Relaxed structures: In2AlP2As

In In2AlP2As, every P atom was replaced by N or Sb. Each began in the structure of In2AlP2As, and the atoms and the lattice relaxed within its symmetry.

In2AlP2As (P3m1), relaxed in PBEsol (VASP):
{"group": "P3m1", "cell": {"a": 4.105, "c": 10.081}, "sites": [["Al", "1a", 0, 0, 0.0001], ["As", "1c", "2/3", "1/3", 0.4193], ["In", "1b", "1/3", "2/3", 0.3195], ["In", "1c", "2/3", "1/3", 0.6788], ["P", "1a", 0, 0, 0.766], ["P", "1b", "1/3", "2/3", 0.0663]]}

In2AlP2As (P3m1), relaxed in PBE+D3 (CP2K):
{"group": "P3m1", "cell": {"a": 4.132, "c": 10.172}, "sites": [["Al", "1a", 0, 0, 0.9997], ["As", "1c", "2/3", "1/3", 0.4196], ["In", "1b", "1/3", "2/3", 0.3186], ["In", "1c", "2/3", "1/3", 0.6794], ["P", "1a", 0, 0, 0.7673], ["P", "1b", "1/3", "2/3", 0.0654]]}

In2AlN2As (P3m1), unstable to distortion according to a learned potential, relaxed in PBEsol (VASP):
{"group": "P3m1", "cell": {"a": 3.203, "c": 11.371}, "sites": [["Al", "1a", 0, 0, 0.9752], ["As", "1c", "2/3", "1/3", 0.4928], ["In", "1b", "1/3", "2/3", 0.2194], ["In", "1c", "2/3", "1/3", 0.726], ["N", "1a", 0, 0, 0.8116], ["N", "1b", "1/3", "2/3", 0.025]]}

In2AlN2As (P3m1), unstable to distortion according to a learned potential, relaxed in PBE+D3 (CP2K):
{"group": "P3m1", "cell": {"a": 3.225, "c": 11.631}, "sites": [["Al", "1a", 0, 0, 0.9736], ["As", "1c", "2/3", "1/3", 0.4984], ["In", "1b", "1/3", "2/3", 0.2146], ["In", "1c", "2/3", "1/3", 0.7279], ["N", "1a", 0, 0, 0.8134], ["N", "1b", "1/3", "2/3", 0.0221]]}

In2AlSb2As (P3m1), relaxed in PBEsol (VASP):
{"group": "P3m1", "cell": {"a": 4.427, "c": 10.849}, "sites": [["Al", "1a", 0, 0, 0.0011], ["As", "1c", "2/3", "1/3", 0.4157], ["In", "1b", "1/3", "2/3", 0.3403], ["In", "1c", "2/3", "1/3", 0.6581], ["Sb", "1a", 0, 0, 0.7557], ["Sb", "1b", "1/3", "2/3", 0.0791]]}

In2AlSb2As (P3m1), relaxed in PBE+D3 (CP2K):
{"group": "P3m1", "cell": {"a": 4.469, "c": 10.952}, "sites": [["Al", "1a", 0, 0, 0.0009], ["As", "1c", "2/3", "1/3", 0.416], ["In", "1b", "1/3", "2/3", 0.3397], ["In", "1c", "2/3", "1/3", 0.6588], ["Sb", "1a", 0, 0, 0.7565], ["Sb", "1b", "1/3", "2/3", 0.0781]]}
